Tetragonal MgSc3Cu2 from first principles

This crystal was derived from MgSc3Ru2 (P4/mmm) by replacing Ru by Cu.

Structure relaxed by r2SCAN in our DFT code. Relaxed separately: the hybrid HSE06 (our DFT code).

Computing times, on virtual CPUs of a shared AMD EPYC server
Method | k-points | One run
r2SCAN (our DFT code) | 11×11×3 | 28 s on 1 CPU
SCAN (VASP) | 11×11×3 | not given
OFR2 (VASP) | 11×11×3 | not given
HSE06 (our DFT code) | 9×9×3 | 77 s on 4 CPUs
HISS+SOC (our DFT code) | 9×9×3 | 4.3 min on 16 CPUs
One run is the wall time to compute the 6-atom cell from scratch, at fixed geometry with those k-points, plus any analysis of its bands, orbitals and charges, which differs between methods.

The plasma energy is the unscreened one, from the bands' slopes on the Fermi surface, which was sampled on a fine grid of its own, and not on the k-mesh. It is not the plasmon's energy, which is shifted by transitions between bands. Among metals that have been measured, Drude fits to optical data mostly come within 10% of such values for simple and noble metals. They are up to about 40% lower for transition metals and their compounds, and lower still for strongly correlated ones. The mean over directions is a root mean square. The resistivity is only the part that phonons cause in a perfect, ordered crystal, by the Boltzmann equation with harmonic phonons and no thermal expansion. In tests, half of 74 compounds measured 1.1 to 2 times r2SCAN's value, or 1.2 to 2.1 times PBEsol's, in part from their defects. A quarter measured more, carbides often several times as much, and a few about a third less than was computed. The mean over directions is the inverse of the mean conductivity, and is near a polycrystal's value. HSE06 tends to make a metal's bands too wide and its moments too large, so a GGA is often nearer to measurement.

The crystal is tetragonal (P4/mmm). Its primitive cell in POSCAR format:
MgSc3Cu2
1.0
3.2311 0 0
0 3.2311 0
0 0 11.0229
Mg Sc Cu
1 3 2
Direct
0.5 0.5 0.5
0 0 0
0 0 0.2915
0 0 0.7085
0.5 0.5 0.1512
0.5 0.5 0.8488

Property | Method and value
Formation energy (eV/atom) | r2SCAN gives −0.214, HSE06 gives −0.212
Volume per atom (Å³) | r2SCAN gives 19.18, HSE06 gives 19.51
Resistivity from phonons at 300 K (mean over directions), in μΩ cm | r2SCAN gives 33.0
Drude plasma energy (mean over directions), in eV | r2SCAN gives 4.18

It has no band gap in r2SCAN, and the states at the Fermi level are mainly Sc d. It has none in HSE06 or HISS+SOC either.

At 0 K, r2SCAN finds no imaginary vibration in a supercell of 192 atoms.